Computed properties of Ag2NaAsSe4 (I-4)

This crystal was modelled from Ag2CuAsSe4 (I-4) by replacing Cu by Na.

Structure relaxed by r2SCAN in our DFT code. Relaxed separately: the hybrid HSE06 (our DFT code), PBEsol (our DFT code) and the machine-learned potential SevenNet-0.

Computing times, on virtual CPUs of a shared AMD EPYC server
Method | k-points | One run
r2SCAN (our DFT code) | 9×9×9 | 2.5 min on 2 CPUs
PBEsol (our DFT code) | 9×9×9 | 4 min on 1 CPU
TASK (VASP) | 9×9×9 | not given
r2SCAN+D3(BJ) (our DFT code) | 9×9×9 | 2 min on 1 CPU
HSE06 (our DFT code) | 9×9×9 | 1.9 min on 16 CPUs
HSEsol (our DFT code) | 9×9×9 | 1.9 min on 16 CPUs
SevenNet-0 | n/a | under 1 s on 1 CPU
One run is the wall time to compute the 8-atom cell from scratch, at fixed geometry with those k-points, plus any analysis of its bands, orbitals and charges, which differs between methods.

The crystal is tetragonal (I-4). Its primitive cell in POSCAR format:
Ag2NaAsSe4
1.0
-2.9906 2.9906 6.1326
2.9906 -2.9906 6.1326
2.9906 2.9906 -6.1326
Na As Se Ag
1 1 4 2
Direct
0.5 0.5 0
0.75 0.25 0.5
0.3994 0.9249 0.0478
0.0751 0.1229 0.4746
0.8771 0.3517 0.9522
0.6483 0.6006 0.5254
0 0 0
0.25 0.75 0.5

Na has 4 Se at 2.80 Å; Ag has 4 Se at 2.64 to 2.69 Å; As has 4 Se at 2.36 Å.

Band gap (eV): r2SCAN gives 0.59, HSE06 gives 1.26, PBEsol gives 0.15
Formation energy (eV/atom): r2SCAN gives −0.309, HSE06 gives −0.333, PBEsol gives −0.188, SevenNet-0 gives −0.281
Volume per atom (Å³): r2SCAN gives 27.42, HSE06 gives 27.82, PBEsol gives 26.63, SevenNet-0 gives 28.43
Harmonic-mean electron mass (m_e): r2SCAN gives 0.144, HSE06 gives 0.186
Highest TO phonon at Γ (cm⁻¹): r2SCAN gives 267, PBEsol gives 260, SevenNet-0 gives 240

In r2SCAN the valence edge is mainly Se p and Ag d.

At 0 K, r2SCAN finds a vibration that is very soft or unstable, though PBEsol finds no imaginary vibration at the zone centre.